Tetragonal BaCaMg6La4 from first principles

This crystal was built from BaMg3La2 (P4/mmm) by replacing 50% of the Ba by Ca in an ordered pattern.

We optimised the atoms and lattice with plane-wave r2SCAN in our DFT code, keeping the symmetry. For comparison we relaxed it with the hybrid HSE06 (our DFT code), PBEsol (our DFT code) and the machine-learned potential PET-OMat-S.

Computing times, on virtual CPUs of a shared AMD EPYC server
Method | k-points | One run
r2SCAN (our DFT code) | 6×6×6 | 1.8 min on 1 CPU
PBEsol (our DFT code) | 6×6×6 | 61 s on 1 CPU
revTPSS (VASP) | 6×6×6 | not given
MS0 (VASP) | 6×6×6 | not given
HSE06 (our DFT code) | 6×6×6 | 44 s on 16 CPUs
PET-OMat-S | n/a | under 1 s on 1 CPU
One run is the wall time to compute the 12-atom cell from scratch, at fixed geometry with those k-points, plus any analysis of its bands, orbitals and charges, which differs between methods.

HSE06 tends to make a metal's bands too wide and its moments too large, so a GGA is often nearer to measurement. The density of states is a broadened average over interpolated bands, and can be 20% or more from the value at the Fermi level itself.

Property | r2SCAN | HSE06 | PBEsol | PET-OMat-S
Formation energy (eV/atom) | −0.094 | −0.128 | −0.076 | −0.086
Volume per atom (Å³) | 33.14 | 33.25 | 31.39 | 32.83
Bulk modulus (GPa) | n/a | 28 | 30 | 27
Density of states within 0.4 eV of E_F (states/eV per atom) | 0.94 | 0.79 | 0.98 | n/a
Shear modulus (GPa) | n/a | 18 | 18 | 16
Debye temperature from elasticity (K) | n/a | 229 | 228 | 212

It has no band gap in r2SCAN. It has none in HSE06 either.

At 0 K, r2SCAN finds no imaginary vibration at the zone centre. Its r2SCAN energy of mixing from BaMg3La2 and CaMg3La2 in the P4/mmm structure is +6 meV/atom.

The crystal is tetragonal (I4/mmm). Its primitive cell in fractional coordinates:
a, b, c = 5.707, 5.707, 12.859 Å; α, β, γ = 102.82°, 102.82°, 90°
Mg 0.25 0.75 0.5
Mg 0.75 0.25 0.5
Mg 0.0908 0.5908 0.1816
Mg 0.5908 0.0908 0.1816
Mg 0.4092 0.9092 0.8184
Mg 0.9092 0.4092 0.8184
Ca 0 0 0
Ba 0.5 0.5 0
La 0.1678 0.1678 0.3355
La 0.6745 0.6745 0.349
La 0.3255 0.3255 0.651
La 0.8322 0.8322 0.6645